Relaxed structures: Sn

Films of Sn with (100) faces were cut to different thicknesses. Each has the bulk's composition, and bare surfaces. The in-plane lattice was held at the bulk's, and all atoms relaxed.

The (100) surface of Sn (I41/amd), 8.9 Å film, relaxed in PBE (Quantum ESPRESSO):
6
Lattice="3.2235 0 0 0 5.9232 0 0 0 18.9317" pbc="T T F"
Sn 0.809 0 6.474
Sn 1.609 2.962 6.474
Sn 0.088 0 9.466
Sn 2.33 2.962 9.466
Sn 0.809 0 12.458
Sn 1.609 2.962 12.458

The (100) surface of Sn (I41/amd), 17.8 Å film, relaxed in PBE (Quantum ESPRESSO):
12
Lattice="3.2235 0 0 0 5.9232 0 0 0 27.8292" pbc="T T F"
Sn 0.656 0 6.464
Sn 1.762 2.962 6.464
Sn 0.11 0 9.429
Sn 2.308 2.962 9.429
Sn 0.74 0 12.443
Sn 1.677 2.962 12.443
Sn 0.066 0 15.386
Sn 2.352 2.962 15.386
Sn 0.696 0 18.401
Sn 1.722 2.962 18.401
Sn 0.15 0 21.365
Sn 2.267 2.962 21.365
